Computed properties of Ti4CoPt (P4/mmm)

Ti4CoPt was built from Ti4CoPd (P4/mmm) by replacing Pd by Pt.

r2SCAN: meta-GGA DFT (VASP), gave the structure
PBEsol: plane-wave DFT (VASP), relaxed for itself
MACE-MPA-0: machine-learned potential, relaxed for itself
MS0: meta-GGA DFT (VASP), relaxed for itself

Computing times, on virtual CPUs of a shared AMD EPYC server
Method | k-points | One run
r2SCAN (VASP) | 12×12×4 | not given
PBEsol (VASP) | 12×12×4 | not given
r2SCAN+SOC (VASP) | 12×12×4 | not given
MS0 (VASP) | 12×12×4 | not given
MACE-MPA-0 | n/a | under 1 s on 1 CPU
PBEsol+DMFT (w2dynamics) | 14×14×4 | 18 min on 8 CPUs
One run is the wall time to compute the 6-atom cell from scratch, at fixed geometry with those k-points, plus any analysis of its bands, orbitals and charges, which differs between methods. DMFT's k-points and times are for primitive cells, which can have fewer atoms, and one run covers its bands and all the iterations of its loop.

r2SCAN tends to overstate a metal's moments. MS0 is the first meta-GGA “made simple”. The density of states is a broadened average over interpolated bands, and can be 20% or more from the value at the Fermi level itself. The spins were started parallel, and another order may lie lower.

{"space_group": "P4/mmm (No. 123)", "abc_angstrom": [3.062, 3.062, 9.724], "angles": [90, 90, 90], "sites": [["Ti", "2g", 0, 0, 0.3311], ["Ti", "2h", 0.5, 0.5, 0.1513], ["Co", "1a", 0, 0, 0], ["Pt", "1d", 0.5, 0.5, 0.5]]}

Property | r2SCAN | PBEsol | MACE-MPA-0 | MS0
Formation energy (eV/atom) | −0.519 | −0.501 | −0.494 | −0.599
Spin moment per atom (μB) | 0.10 | 0.07 | n/a | 0.13
Volume per atom (Å³) | 15.20 | 14.63 | 15.17 | 15.21
Bulk modulus (GPa) | 155 | 167 | 173 | n/a
Density of states at E_F (states/eV per atom) | 0.58 | 0.70 | n/a | 0.61
Shear modulus (GPa) | 74 | 66 | 50 | n/a
Debye temperature from elasticity (K) | 404 | 381 | 335 | n/a

It has no band gap in r2SCAN. The force field EAM has no result, as it relaxes the crystal to another structure. Dynamical mean-field theory (PBEsol+DMFT in w2dynamics; U = 7.3 eV and J = 0.88 eV on Co d; U = 3.7 eV and J = 0.57 eV on Ti d) describes the paramagnet at 600 K. Such results depend on U and J. The paramagnet is a Fermi liquid. It has a mass enhancement of 1.3 and no large unscreened d moment.

At 0 K, MACE-MPA-0 finds no imaginary vibration in a supercell of 24 atoms.